Relaxed structures: Sr2FeTaO6

Films of Sr2FeTaO6 with (010) faces were cut to different thicknesses. Each has the bulk's composition, and bare surfaces. The in-plane lattice was held at the bulk's, and all atoms relaxed.

Sr2FeTaO6 (P21/c), spin-polarized, not the ground state, relaxed in HSE06:
{"group": "P2_1/c", "cell": {"a": 5.622, "b": 5.606, "c": 9.709, "beta": 125.37}, "sites": [["Fe", "2a", 0, 0, 0], ["O", "4e", 0.2136, 0.2333, 0.4752], ["O", "4e", 0.2422, 0.7378, 0.475], ["O", "4e", 0.3006, 0.0037, 0.2525], ["Sr", "4e", 0.2473, 0.0093, 0.7497], ["Ta", "2d", 0.5, 0, 0.5]]}

Sr2FeTaO6 (P21/c), spin-polarized, not the ground state, relaxed in PBEsol:
{"group": "P2_1/c", "cell": {"a": 5.607, "b": 5.591, "c": 9.682, "beta": 125.37}, "sites": [["Fe", "2a", 0, 0, 0], ["O", "4e", 0.2037, 0.2273, 0.4718], ["O", "4e", 0.2447, 0.731, 0.4715], ["O", "4e", 0.3065, 0.0061, 0.2521], ["Sr", "4e", 0.2461, 0.0156, 0.7495], ["Ta", "2d", 0.5, 0, 0.5]]}

Sr2FeTaO6 (P21/c), spin-polarized, not the ground state, relaxed in r2SCAN:
{"group": "P2_1/c", "cell": {"a": 5.632, "b": 5.611, "c": 9.72, "beta": 125.4}, "sites": [["Fe", "2a", 0, 0, 0], ["O", "4e", 0.2131, 0.2334, 0.4749], ["O", "4e", 0.2418, 0.7375, 0.4748], ["O", "4e", 0.3009, 0.0035, 0.2523], ["Sr", "4e", 0.2473, 0.0093, 0.7496], ["Ta", "2d", 0.5, 0, 0.5]]}

The (010) surface of Sr2FeTaO6 (P21/c), 5.6 Å film, spin-polarized, not the ground state, relaxed in HSE06:
20
Lattice="5.6218 0.0006 0 -0.0017 7.9158 0 0 0 18.3795" pbc="T T F"
O 4.313 3.959 6.821
O 4.224 7.915 6.896
Sr 2.916 1.952 7.343
Sr 2.912 5.965 7.344
O 1.705 3.956 8.176
O 1.707 0.002 8.344
Fe 5.383 0 8.274
Ta 5.418 3.959 8.296
O 5.382 2.013 8.466
O 5.385 5.904 8.465
O 2.575 1.946 9.914
O 2.57 5.97 9.913
O 4.517 3.96 10.036
Ta 2.608 0.001 10.083
Fe 2.572 3.958 10.105
O 4.515 7.915 10.203
Sr 0.102 2.006 11.035
Sr 0.105 5.909 11.037
O 1.414 3.957 11.484
O 1.503 0.001 11.559

The (010) surface of Sr2FeTaO6 (P21/c), 5.6 Å film, spin-polarized, not the ground state, relaxed in PBEsol:
20
Lattice="5.607 0 0 -0.0026 7.8955 0 0 0 18.3795" pbc="T T F"
O 4.301 3.948 6.835
O 4.252 0 6.898
Sr 2.926 1.948 7.354
Sr 2.924 5.947 7.354
O 1.688 3.948 8.113
O 1.703 0 8.288
Fe 5.374 0 8.302
Ta 5.4 3.948 8.321
O 5.337 1.999 8.523
O 5.336 5.897 8.523
O 2.534 1.949 9.856
O 2.532 5.946 9.857
Ta 2.598 0 10.058
Fe 2.57 3.948 10.077
O 4.506 3.947 10.092
O 4.492 0 10.267
Sr 0.122 2 11.026
Sr 0.121 5.896 11.025
O 1.498 0 11.544
O 1.447 3.948 11.481

The (010) surface of Sr2FeTaO6 (P21/c), 5.6 Å film, spin-polarized, not the ground state, relaxed in r2SCAN:
20
Lattice="5.6318 0.0005 0 -0.0019 7.9232 0 0 0 18.3795" pbc="T T F"
O 4.323 3.963 6.821
O 4.25 0 6.888
Sr 2.919 1.954 7.34
Sr 2.916 5.969 7.34
O 1.702 3.961 8.156
O 1.711 0.001 8.327
Fe 5.395 0 8.283
Ta 5.427 3.962 8.303
O 5.386 2.01 8.484
O 5.387 5.914 8.484
O 2.572 1.952 9.895
O 2.569 5.972 9.895
Ta 2.612 0 10.077
Fe 2.578 3.962 10.096
O 4.526 3.963 10.053
O 4.519 0 10.223
Sr 0.101 2.008 11.04
Sr 0.102 5.915 11.04
O 1.433 3.961 11.492
O 1.508 0.001 11.558

The (010) surface of Sr2FeTaO6 (P21/c), 8.4 Å film, spin-polarized, not the ground state, relaxed in HSE06:
30
Lattice="5.6218 0.0006 0 -0.0017 7.9158 0 0 0 21.1752" pbc="T T F"
O 3.956 0.033 6.776
O 3.971 3.956 6.823
O 0.282 5.877 7.503
Sr 2.759 1.947 7.705
Sr 2.774 6 7.667
O 0.163 2.069 7.8
Fe 5.413 7.867 7.783
Ta 5.476 4.019 7.895
O 1.678 4.012 8.905
O 1.619 7.883 8.989
O 4.528 4.158 9.488
O 4.418 7.709 9.451
O 2.968 1.963 10.391
Sr 5.575 1.904 10.457
Ta 2.811 0 10.588
Fe 2.81 3.958 10.588
Sr 0.045 6.013 10.719
O 2.652 5.953 10.784
O 1.202 0.208 11.724
O 1.092 3.758 11.688
O 4.001 0.034 12.186
O 3.942 3.904 12.27
Ta 0.144 3.897 13.281
Fe 0.207 0.049 13.392
O 5.457 5.848 13.376
Sr 2.846 1.916 13.508
Sr 2.862 5.969 13.47
O 5.338 2.039 13.672
O 1.649 3.961 14.352
O 1.664 7.883 14.399

The (010) surface of Sr2FeTaO6 (P21/c), 8.4 Å film, spin-polarized, not the ground state, relaxed in PBEsol:
30
Lattice="5.607 0 0 -0.0026 7.8955 0 0 0 21.1752" pbc="T T F"
O 3.995 0.025 6.813
O 3.963 3.953 6.83
O 0.303 5.884 7.55
Sr 2.779 1.951 7.743
O 0.159 2.047 7.831
Sr 2.799 5.976 7.751
Fe 5.441 7.852 7.815
Ta 5.482 4.011 7.9
O 1.712 3.978 8.879
O 1.613 7.885 8.98
O 4.544 4.15 9.5
O 4.414 7.684 9.451
Sr 5.563 1.902 10.445
O 2.978 1.958 10.414
Ta 2.804 0 10.588
Fe 2.802 3.948 10.588
Sr 0.042 5.993 10.731
O 2.627 5.938 10.762
O 1.19 0.212 11.724
O 1.061 3.746 11.675
O 3.992 0.01 12.195
O 3.893 3.918 12.297
Ta 0.122 3.885 13.275
O 5.446 5.849 13.344
Fe 0.163 0.044 13.36
Sr 2.806 1.92 13.424
Sr 2.826 5.944 13.432
O 5.301 2.012 13.625
O 1.642 3.942 14.346
O 1.609 7.871 14.362

The (010) surface of Sr2FeTaO6 (P21/c), 8.4 Å film, spin-polarized, not the ground state, relaxed in r2SCAN:
30
Lattice="5.6318 0.0005 0 -0.0019 7.9232 0 0 0 21.1752" pbc="T T F"
O 3.961 0.03 6.769
O 3.968 3.963 6.82
O 0.283 5.886 7.508
Sr 2.762 1.948 7.708
Sr 2.784 6.006 7.698
O 0.156 2.068 7.798
Fe 5.427 7.875 7.777
Ta 5.481 4.023 7.888
O 1.68 4.007 8.908
O 1.611 7.899 8.994
O 4.419 7.712 9.439
O 4.535 4.164 9.487
O 2.978 1.966 10.398
Sr 5.589 1.906 10.452
Ta 2.816 0 10.588
Fe 2.815 3.962 10.588
Sr 0.041 6.018 10.723
O 2.652 5.957 10.777
O 1.211 0.211 11.736
O 1.095 3.76 11.689
O 4.019 0.025 12.181
O 3.95 3.916 12.267
Ta 0.149 3.9 13.287
Fe 0.203 0.048 13.399
O 5.474 5.856 13.378
Sr 2.846 1.918 13.477
Sr 2.868 5.975 13.467
O 5.347 2.037 13.667
O 1.662 3.961 14.355
O 1.669 7.893 14.406

The (010) surface of Sr2FeTaO6 (P21/c), 11.2 Å film, spin-polarized, not the ground state, relaxed in HSE06:
40
Lattice="5.6218 0.0006 0 -0.0017 7.9158 0 0 0 23.9709" pbc="T T F"
O 3.97 3.969 6.79
O 3.945 7.909 6.777
Sr 2.765 1.938 7.609
O 0.263 5.868 7.609
O 0.179 2.05 7.686
Sr 2.768 5.98 7.67
Fe 5.399 7.9 7.803
Ta 5.463 3.977 7.881
O 1.661 0.037 8.943
O 1.691 3.928 8.857
O 4.528 4.033 9.473
O 4.463 7.838 9.485
Fe 2.694 3.958 10.516
Ta 2.756 7.908 10.53
Sr 5.571 1.948 10.64
O 2.933 1.966 10.572
O 2.729 5.946 10.584
Sr 5.579 5.967 10.755
O 1.258 0.076 11.772
O 1.206 3.884 11.796
O 4.068 4.034 12.199
O 4.017 7.842 12.175
Sr 2.769 2.008 13.216
Sr 2.759 5.906 13.331
O 5.541 1.988 13.387
Ta 5.568 3.95 13.441
O 0.121 5.924 13.399
Fe 5.505 0.001 13.455
O 1.718 0.075 14.498
O 1.653 3.88 14.486
O 4.471 3.995 15.027
O 4.501 7.886 15.114
Ta 2.653 0.019 16.09
Fe 2.589 3.942 16.168
Sr 5.58 2.022 16.301
O 2.989 6.008 16.285
O 3.075 1.91 16.362
Sr 5.575 5.896 16.362
O 1.16 0.011 17.181
O 1.135 3.951 17.194

The (010) surface of Sr2FeTaO6 (P21/c), 11.2 Å film, spin-polarized, not the ground state, relaxed in PBEsol:
40
Lattice="5.607 0 0 -0.0026 7.8955 0 0 0 23.9709" pbc="T T F"
O 3.929 3.972 6.808
O 3.936 7.878 6.799
Sr 2.766 1.93 7.632
O 0.304 5.859 7.596
O 0.144 2.044 7.738
Sr 2.77 5.966 7.751
Fe 5.395 7.861 7.819
Ta 5.442 3.984 7.884
O 1.654 0.07 8.942
O 1.702 3.889 8.86
O 4.526 4.085 9.49
O 4.454 7.753 9.49
Fe 2.665 3.947 10.515
Ta 2.739 7.883 10.539
Sr 5.563 1.941 10.571
O 3.01 1.961 10.564
O 2.64 5.925 10.584
Sr 5.565 5.953 10.803
O 1.247 0.141 11.772
O 1.197 3.81 11.788
O 4.049 4.089 12.199
O 3.999 7.757 12.183
Sr 2.763 2.005 13.168
O 5.445 1.977 13.387
Ta 5.544 3.935 13.432
O 0.205 5.908 13.407
Sr 2.758 5.889 13.4
Fe 5.468 7.894 13.455
O 1.724 0.138 14.481
O 1.652 3.805 14.481
O 4.457 4.017 15.029
O 4.504 7.837 15.111
Ta 2.639 0.036 16.087
Sr 5.575 2.018 16.22
Fe 2.592 3.913 16.152
O 2.946 5.992 16.233
Sr 5.568 5.877 16.339
O 3.109 1.911 16.375
O 1.127 0.024 17.163
O 1.134 3.931 17.172

The (010) surface of Sr2FeTaO6 (P21/c), 11.2 Å film, spin-polarized, not the ground state, relaxed in r2SCAN:
40
Lattice="5.6318 0.0005 0 -0.0019 7.9232 0 0 0 23.9709" pbc="T T F"
O 3.968 3.976 6.784
O 3.954 7.913 6.77
Sr 2.776 1.937 7.626
O 0.268 5.878 7.616
O 0.166 2.049 7.703
Sr 2.781 5.987 7.702
Fe 5.414 7.904 7.799
Ta 5.467 3.984 7.873
O 1.655 0.043 8.948
O 1.693 3.925 8.861
O 4.534 4.049 9.47
O 4.465 7.833 9.474
Fe 2.693 3.961 10.516
Ta 2.758 7.915 10.534
O 2.957 1.969 10.566
Sr 5.587 1.95 10.616
O 2.723 5.95 10.581
Sr 5.594 5.973 10.751
O 1.263 0.088 11.778
O 1.212 3.876 11.797
O 4.078 4.05 12.193
O 4.027 7.838 12.174
Sr 2.779 2.011 13.22
O 5.54 1.988 13.39
Ta 5.574 3.954 13.437
O 0.141 5.93 13.405
Sr 2.771 5.911 13.355
Fe 5.508 7.923 13.455
O 1.719 0.087 14.501
O 1.65 3.871 14.497
O 4.47 4.005 15.023
O 4.508 7.887 15.11
Ta 2.652 0.022 16.098
Fe 2.599 3.943 16.172
Sr 5.598 2.025 16.269
Sr 5.591 5.899 16.345
O 2.981 6.011 16.268
O 3.085 1.916 16.355
O 1.153 0.015 17.187
O 1.139 3.951 17.201
